Relaxed structures: VAgGa

In VAgGa, one V atom in 8 was replaced by Cr or Ta. All runs used one cell of 24 atoms, in which the atoms and the lattice relaxed.

VAgGa (P4/nmm), relaxed in PBEsol (our DFT code):
{"group": "P4/nmm", "origin": 2, "cell": {"a": 3.105, "c": 9.208}, "sites": [["Ag", "2c", 0.25, 0.25, 0.3961], ["Ga", "2c", 0.25, 0.25, 0.7758], ["V", "2c", 0.25, 0.25, 0.0618]]}

VAgGa (P4/nmm), relaxed in optPBE-vdW (VASP):
{"group": "P4/nmm", "origin": 2, "cell": {"a": 3.154, "c": 9.468}, "sites": [["Ag", "2c", 0.25, 0.25, 0.3955], ["Ga", "2c", 0.25, 0.25, 0.7795], ["V", "2c", 0.25, 0.25, 0.0614]]}

VAgGa (P4/nmm), relaxed in r2SCAN+rVV10 (our DFT code):
{"group": "P4/nmm", "origin": 2, "cell": {"a": 3.107, "c": 9.294}, "sites": [["Ag", "2c", 0.25, 0.25, 0.3965], ["Ga", "2c", 0.25, 0.25, 0.7775], ["V", "2c", 0.25, 0.25, 0.0625]]}

VAgGa (P4/nmm), relaxed in HSE06 (our DFT code):
{"group": "P4/nmm", "origin": 2, "cell": {"a": 3.104, "c": 9.488}, "sites": [["Ag", "2c", 0.25, 0.25, 0.3951], ["Ga", "2c", 0.25, 0.25, 0.7811], ["V", "2c", 0.25, 0.25, 0.0604]]}

Cr substituting for V in VAgGa (P4/nmm), 1 in 8, relaxed in r2SCAN (our DFT code):
{"group": "I4mm", "cell": {"a": 6.199, "c": 18.792}, "sites": [["Ag", "2a", 0, 0, 0.1989], ["Ag", "2a", 0, 0, 0.6971], ["Ag", "4b", 0, 0.5, 0.1976], ["Ag", "8c", 0.249, 0.249, 0.3021], ["Cr", "2a", 0, 0, 0.0281], ["Ga", "2a", 0, 0, 0.3919], ["Ga", "2a", 0, 0, 0.8879], ["Ga", "4b", 0, 0.5, 0.3896], ["Ga", "8c", 0.2444, 0.2444, 0.11], ["V", "2a", 0, 0, 0.534], ["V", "4b", 0, 0.5, 0.031], ["V", "8c", 0.2474, 0.2474, 0.9694]]}

Cr substituting for V in VAgGa (P4/nmm), 1 in 8, relaxed in PBEsol (our DFT code):
{"group": "I4mm", "cell": {"a": 6.179, "c": 18.48}, "sites": [["Ag", "2a", 0, 0, 0.1987], ["Ag", "2a", 0, 0, 0.6974], ["Ag", "4b", 0, 0.5, 0.1978], ["Ag", "8c", 0.2489, 0.2489, 0.302], ["Cr", "2a", 0, 0, 0.0282], ["Ga", "2a", 0, 0, 0.3904], ["Ga", "2a", 0, 0, 0.8867], ["Ga", "4b", 0, 0.5, 0.3882], ["Ga", "8c", 0.2455, 0.2455, 0.1114], ["V", "2a", 0, 0, 0.5336], ["V", "4b", 0, 0.5, 0.0308], ["V", "8c", 0.2473, 0.2473, 0.9695]]}

Cr substituting for V in VAgGa (P4/nmm), 1 in 8, relaxed in optPBE-vdW (VASP):
{"group": "I4mm", "cell": {"a": 6.273, "c": 19.017}, "sites": [["Ag", "2a", 0, 0, 0.1988], ["Ag", "2a", 0, 0, 0.697], ["Ag", "4b", 0, 0.5, 0.1975], ["Ag", "8c", 0.249, 0.249, 0.3022], ["Cr", "2a", 0, 0, 0.0275], ["Ga", "2a", 0, 0, 0.3925], ["Ga", "2a", 0, 0, 0.8883], ["Ga", "4b", 0, 0.5, 0.3901], ["Ga", "8c", 0.2448, 0.2448, 0.1095], ["V", "2a", 0, 0, 0.5336], ["V", "4b", 0, 0.5, 0.0307], ["V", "8c", 0.2474, 0.2474, 0.9697]]}

Cr substituting for V in VAgGa (P4/nmm), 1 in 8, relaxed in r2SCAN+rVV10 (our DFT code):
{"group": "I4mm", "cell": {"a": 6.18, "c": 18.659}, "sites": [["Ag", "2a", 0, 0, 0.199], ["Ag", "2a", 0, 0, 0.6975], ["Ag", "4b", 0, 0.5, 0.1979], ["Ag", "8c", 0.249, 0.249, 0.3018], ["Cr", "2a", 0, 0, 0.0283], ["Ga", "2a", 0, 0, 0.3913], ["Ga", "2a", 0, 0, 0.8873], ["Ga", "4b", 0, 0.5, 0.389], ["Ga", "8c", 0.2446, 0.2446, 0.1106], ["V", "2a", 0, 0, 0.5341], ["V", "4b", 0, 0.5, 0.0311], ["V", "8c", 0.2474, 0.2474, 0.9692]]}

Cr substituting for V in VAgGa (P4/nmm), 1 in 8, relaxed in HSE06 (our DFT code):
{"group": "I4mm", "cell": {"a": 6.171, "c": 19.072}, "sites": [["Ag", "2a", 0, 0, 0.1985], ["Ag", "2a", 0, 0, 0.6967], ["Ag", "4b", 0, 0.5, 0.1973], ["Ag", "8c", 0.2491, 0.2491, 0.3025], ["Cr", "2a", 0, 0, 0.0284], ["Ga", "2a", 0, 0, 0.3934], ["Ga", "2a", 0, 0, 0.8894], ["Ga", "4b", 0, 0.5, 0.3909], ["Ga", "8c", 0.2444, 0.2444, 0.1085], ["V", "2a", 0, 0, 0.5332], ["V", "4b", 0, 0.5, 0.03], ["V", "8c", 0.2473, 0.2473, 0.97]]}

Ta substituting for V in VAgGa (P4/nmm), 1 in 8, relaxed in r2SCAN (our DFT code):
{"group": "I4mm", "cell": {"a": 6.301, "c": 18.642}, "sites": [["Ag", "2a", 0, 0, 0.1991], ["Ag", "2a", 0, 0, 0.7012], ["Ag", "4b", 0, 0.5, 0.198], ["Ag", "8c", 0.2483, 0.2483, 0.8022], ["Ga", "2a", 0, 0, 0.3854], ["Ga", "2a", 0, 0, 0.8904], ["Ga", "4b", 0, 0.5, 0.3884], ["Ga", "8c", 0.2373, 0.2373, 0.6118], ["Ta", "2a", 0, 0, 0.0386], ["V", "2a", 0, 0, 0.5268], ["V", "4b", 0, 0.5, 0.0299], ["V", "8c", 0.2467, 0.2467, 0.4674]]}

Ta substituting for V in VAgGa (P4/nmm), 1 in 8, relaxed in PBEsol (our DFT code):
{"group": "I4mm", "cell": {"a": 6.278, "c": 18.34}, "sites": [["Ag", "2a", 0, 0, 0.1992], ["Ag", "2a", 0, 0, 0.7012], ["Ag", "4b", 0, 0.5, 0.1982], ["Ag", "8c", 0.2485, 0.2485, 0.802], ["Ga", "2a", 0, 0, 0.3841], ["Ga", "2a", 0, 0, 0.8885], ["Ga", "4b", 0, 0.5, 0.3869], ["Ga", "8c", 0.2388, 0.2388, 0.6134], ["Ta", "2a", 0, 0, 0.0378], ["V", "2a", 0, 0, 0.5272], ["V", "4b", 0, 0.5, 0.0298], ["V", "8c", 0.2462, 0.2462, 0.4676]]}

Ta substituting for V in VAgGa (P4/nmm), 1 in 8, relaxed in optPBE-vdW (VASP):
{"group": "I4mm", "cell": {"a": 6.377, "c": 18.862}, "sites": [["Ag", "2a", 0, 0, 0.1986], ["Ag", "2a", 0, 0, 0.7012], ["Ag", "4b", 0, 0.5, 0.1979], ["Ag", "8c", 0.2486, 0.2486, 0.8025], ["Ga", "2a", 0, 0, 0.3859], ["Ga", "2a", 0, 0, 0.8907], ["Ga", "4b", 0, 0.5, 0.3888], ["Ga", "8c", 0.2378, 0.2378, 0.6114], ["Ta", "2a", 0, 0, 0.0382], ["V", "2a", 0, 0, 0.5265], ["V", "4b", 0, 0.5, 0.0293], ["V", "8c", 0.2465, 0.2465, 0.4678]]}

Ta substituting for V in VAgGa (P4/nmm), 1 in 8, relaxed in r2SCAN+rVV10 (our DFT code):
{"group": "I4mm", "cell": {"a": 6.281, "c": 18.509}, "sites": [["Ag", "2a", 0, 0, 0.1994], ["Ag", "2a", 0, 0, 0.7015], ["Ag", "4b", 0, 0.5, 0.1983], ["Ag", "8c", 0.2484, 0.2484, 0.8019], ["Ga", "2a", 0, 0, 0.3848], ["Ga", "2a", 0, 0, 0.8897], ["Ga", "4b", 0, 0.5, 0.3878], ["Ga", "8c", 0.2376, 0.2376, 0.6125], ["Ta", "2a", 0, 0, 0.0386], ["V", "2a", 0, 0, 0.527], ["V", "4b", 0, 0.5, 0.0301], ["V", "8c", 0.2466, 0.2466, 0.4672]]}

Ta substituting for V in VAgGa (P4/nmm), 1 in 8, relaxed in HSE06 (our DFT code):
{"group": "I4mm", "cell": {"a": 6.278, "c": 18.912}, "sites": [["Ag", "2a", 0, 0, 0.1977], ["Ag", "2a", 0, 0, 0.7013], ["Ag", "4b", 0, 0.5, 0.1977], ["Ag", "8c", 0.2489, 0.2489, 0.8026], ["Ga", "2a", 0, 0, 0.3869], ["Ga", "2a", 0, 0, 0.8918], ["Ga", "4b", 0, 0.5, 0.3894], ["Ga", "8c", 0.2364, 0.2364, 0.6107], ["Ta", "2a", 0, 0, 0.038], ["V", "2a", 0, 0, 0.5262], ["V", "4b", 0, 0.5, 0.0286], ["V", "8c", 0.2462, 0.2462, 0.4684]]}
